Computed properties of TiNb2Mo6 (P-31m)

TiNb2Mo6 was modelled from TiTa2Mo6 (P-31m) by replacing Ta by Nb.

r2SCAN: meta-GGA DFT (VASP), gave the structure
PBEsol: plane-wave DFT (VASP), relaxed for itself
SevenNet-0: machine-learned potential, relaxed for itself

Computing times, on virtual CPUs of a shared Intel Xeon server
Method | k-points | One run
r2SCAN (VASP) | 5×5×12 | 5.3 min on 2 CPUs
PBEsol (VASP) | 5×5×12 | 2 min on 2 CPUs
r2SCAN+rVV10 (VASP) | 5×5×12 | 6.8 min on 2 CPUs
TM (VASP) | 5×5×12 | 2.5 min on 6 CPUs
SevenNet-0 | n/a | under 1 s on 1 CPU
One run is the wall time to compute the 9-atom cell from scratch, at fixed geometry with those k-points, plus any analysis of its bands, orbitals and charges, which differs between methods.

The density of states is a broadened average over interpolated bands, and can be 20% or more from the value at the Fermi level itself.

The crystal is trigonal (P-31m). Its primitive cell in POSCAR format:
TiNb2Mo6
1.0
7.7442 0 0
-3.8721 6.7066 0
0 0 2.7975
Ti Mo Nb
1 6 2
Direct
0 0 0
0.3313 0 0.3425
0.6687 0 0.6575
0 0.3313 0.3425
0 0.6687 0.6575
0.6687 0.6687 0.3425
0.3313 0.3313 0.6575
0.3333 0.6667 0
0.6667 0.3333 0

Method | Formation energy (eV/atom) | Volume per atom (Å³) | Bulk modulus (GPa) | Density of states within 0.4 eV of E_F (states/eV per atom)
r2SCAN | −0.098 | 16.14 | n/a | 0.68
PBEsol | −0.103 | 15.75 | n/a | 0.71
SevenNet-0 | −0.209 | 16.46 | 229 | n/a

It has no band gap in r2SCAN.

At 0 K, SevenNet-0 finds no imaginary vibration in a supercell of 36 atoms.